Ni3Cd4Sn3 (Im-3m)

The starting structure is that of Ir3Sn7 (Im-3m), with Ir replaced by Ni, and the Sn on one of its sites replaced by Cd.

Method
VASP relaxed the atoms and the lattice in PBE, with PBE PAW potentials (Ni_pv, Cd, Sn_d), a 520 eV cutoff, Gaussian smearing of 0.1 eV and 4×4×4 k-points along the computed cell's own vectors. The spins are collinear and spin–orbit coupling is left out, so no moment has an orbital part. An atom's moment is the part within a sphere round it, so the atoms' moments needn't add up to the cell's.

Computing times, on virtual CPUs of a shared server
Method | k-points | Work | Runs | Total CPU time
PBE (VASP) | 4×4×4 | 1 cell of 20 atoms, relaxed | 4 | 2.9 h
A total includes any relaxation, mostly from another method's geometry, and further runs for band edges, spin states, other properties or references, whose cells and meshes can differ.

The PBE formation energy is against the pure elements, each relaxed by the same method, and has no fitted corrections. In a test on known compounds, such values lay typically 0.05 eV per atom from measured enthalpies, and over 0.18 in one case of ten. It doesn't show whether the crystal is stable against other compounds.

Structure
The crystal is cubic, Im-3m (No. 229), with a = 9.230 Å. These and the sites are of the conventional cell, and the computed one has 20 atoms.

Element | Site | Position | Spin moment in PBE (μB)
Ni | 12e | 0, 0, 0.3591 | 0.00
Cd | 16f | 0.1581, 0.1581, 0.1581 | 0.00
Sn | 12d | 0, 1/4, 1/2 | 0.00

Results
Property | Method and value
Net spin moment of the 20-atom cell | PBE gives 0.00 μB
Formation energy | PBE gives −0.044 eV/atom
Volume | PBE gives 19.66 Å³ per atom

In PBE the state given has no atom with a moment of 0.1 μB or more, and no gap or one of under 0.1 eV. Its spins started with sizes of 1.5 μB on Ni. The crystal was first relaxed from a start with parallel spins, and two other patterns of signs were then tried at that geometry. Both ended with much the same moments as the first. An order that wasn't tried may lie lower. The relaxation kept the symmetry of the atoms and their starting spins. Any distortions of under 0.02 Å were then averaged out.